Relaxed structures: RuB2

Films of RuB2 with (100) faces were cut to different thicknesses. Each has the bulk's composition, and bare surfaces. The in-plane lattice was held at the bulk's, and all atoms relaxed.

The (100) surface of RuB2 (Pmmn), 10.0 Å film, relaxed in r2SCAN:
21
Lattice="4.6411 0 0 0 4.0366 0 0 0 21.5575" pbc="T T F"
B 0.855 1.474 6.545
B 3.786 1.474 6.545
Ru 0 3.437 6.665
Ru 2.321 0.599 7.795
B 1.422 2.579 7.872
B 3.219 2.579 7.872
B 0.916 1.466 9.326
B 3.725 1.466 9.326
Ru 0 3.418 9.381
Ru 2.321 0.594 10.779
B 1.398 2.553 10.779
B 3.243 2.553 10.779
B 0.916 1.466 12.232
B 3.725 1.466 12.232
Ru 0 3.418 12.176
B 1.422 2.579 13.685
B 3.219 2.579 13.685
Ru 2.321 0.599 13.762
Ru 0 3.437 14.892
B 0.855 1.474 15.013
B 3.786 1.474 15.013

The (100) surface of RuB2 (Pmmn), 10.0 Å film, relaxed in PBEsol:
21
Lattice="4.6239 0 0 0 4.022 0 0 0 21.5575" pbc="T T F"
B 0.854 1.472 6.564
B 3.77 1.472 6.564
Ru 0 3.439 6.69
Ru 2.312 0.587 7.822
B 1.414 2.568 7.896
B 3.209 2.568 7.896
B 0.914 1.457 9.333
B 3.71 1.457 9.333
Ru 0 3.412 9.389
Ru 2.312 0.58 10.779
B 1.393 2.541 10.779
B 3.231 2.541 10.779
B 0.914 1.457 12.224
B 3.71 1.457 12.224
Ru 0 3.412 12.169
Ru 2.312 0.587 13.736
B 1.414 2.568 13.661
B 3.209 2.568 13.661
Ru 0 3.439 14.868
B 0.854 1.472 14.994
B 3.77 1.472 14.994
